Computed properties of Sn3PtS6Se2 (C2/m)

The starting structure is that of SnS2 (P-3m1), with 1/4 of the Sn replaced by Pt and 1/4 of the S replaced by Se in one ordered arrangement.

The geometry is from r2SCAN+rVV10 (VASP, 450 eV cutoff) under symmetry constraints. Single-point runs followed with the hybrid HSE06 (VASP) and mTASK (VASP). Values from rev-vdW-DF2 (VASP) follow a separate relaxation.

Computing times, on virtual CPUs of a shared Intel Xeon server
Method | k-points | One run
r2SCAN+rVV10 (VASP) | 8×5×8 | 3.2 min on 16 CPUs
rev-vdW-DF2 (VASP) | 8×5×8 | 2.3 min on 8 CPUs
mTASK (VASP) | 8×5×8 | 23 min on 8 CPUs
HSE06 (VASP) | 5×3×5 | 42 min on 16 CPUs
One run is the wall time to compute the 12-atom cell from scratch, at fixed geometry with those k-points, plus any analysis of its bands, orbitals and charges, which differs between methods.

Spin-orbit coupling is left out of the properties listed below, though the crystal holds Pt. The formation energy's elemental references include the S8 molecule. mTASK is a more strongly nonlocal form of the meta-GGA TASK, made for the gaps of low-dimensional materials.

The crystal is monoclinic (C2/m). Its primitive cell in POSCAR format:
Sn3PtS6Se2
1.0
0 3.677 0
-1.568 0 6.1561
10.4906 -1.8385 5.9631
S Se Sn Pt
6 2 3 1
Direct
0.4454 0.9091 0.8909
0.3128 0.3534 0.6257
0.9413 0.3705 0.8827
0.5546 0.0909 0.1091
0.0587 0.6295 0.1173
0.6872 0.6466 0.3743
0.8199 0.847 0.6398
0.1801 0.153 0.3602
0.7501 0.254 0.5003
0.2499 0.746 0.4997
0.5 0.5 0
0 0 0

Pt has 6 S at 2.40 to 2.42 Å.

Method | Band gap (eV) | Formation energy (eV/atom) | Volume per atom (Å³)
r2SCAN+rVV10 | 1.21 | −0.525 | 22.65
HSE06 | 1.69 | n/a | n/a
rev-vdW-DF2 | 0.68 | −0.463 | 22.51
mTASK | 1.80 | n/a | n/a

In r2SCAN+rVV10 the gap is indirect; the valence edge is mainly S p and Se p; the conduction edge is mainly Sn s, Se p and S p.